Relaxed structures: BP

In BP, every P atom was replaced by As or Sb. Each began in the structure of BP, and the atoms and the lattice relaxed within its symmetry.

BP (R-3m), relaxed in r2SCAN (VASP):
{"group": "R-3m", "cell": {"a": 3.209, "c": 15.711}, "sites": [["B", "6c", 0, 0, 0.0565], ["P", "6c", 0, 0, 0.4301]]}

BP (R-3m), relaxed in PBEsol (VASP):
{"group": "R-3m", "cell": {"a": 3.202, "c": 15.676}, "sites": [["B", "6c", 0, 0, 0.0564], ["P", "6c", 0, 0, 0.4298]]}

BAs (R-3m), relaxed in r2SCAN (VASP):
{"group": "R-3m", "cell": {"a": 3.397, "c": 16.662}, "sites": [["As", "6c", 0, 0, 0.427], ["B", "6c", 0, 0, 0.0524]]}

BAs (R-3m), relaxed in PBEsol (VASP):
{"group": "R-3m", "cell": {"a": 3.39, "c": 16.64}, "sites": [["As", "6c", 0, 0, 0.4267], ["B", "6c", 0, 0, 0.0523]]}

BSb (R-3m), relaxed in r2SCAN (VASP):
{"group": "R-3m", "cell": {"a": 3.736, "c": 18.422}, "sites": [["B", "6c", 0, 0, 0.0471], ["Sb", "6c", 0, 0, 0.423]]}

BSb (R-3m), relaxed in PBEsol (VASP):
{"group": "R-3m", "cell": {"a": 3.714, "c": 18.373}, "sites": [["B", "6c", 0, 0, 0.0469], ["Sb", "6c", 0, 0, 0.4228]]}

BAs (R-3m), held on the lattice of BP, relaxed in r2SCAN (VASP):
{"group": "R-3m", "cell": {"a": 3.209, "c": 15.712}, "sites": [["As", "6c", 0, 0, 0.4271], ["B", "6c", 0, 0, 0.0532]]}

BAs (R-3m), held on the lattice of BP, relaxed in PBEsol (VASP):
{"group": "R-3m", "cell": {"a": 3.202, "c": 15.676}, "sites": [["As", "6c", 0, 0, 0.4269], ["B", "6c", 0, 0, 0.0531]]}
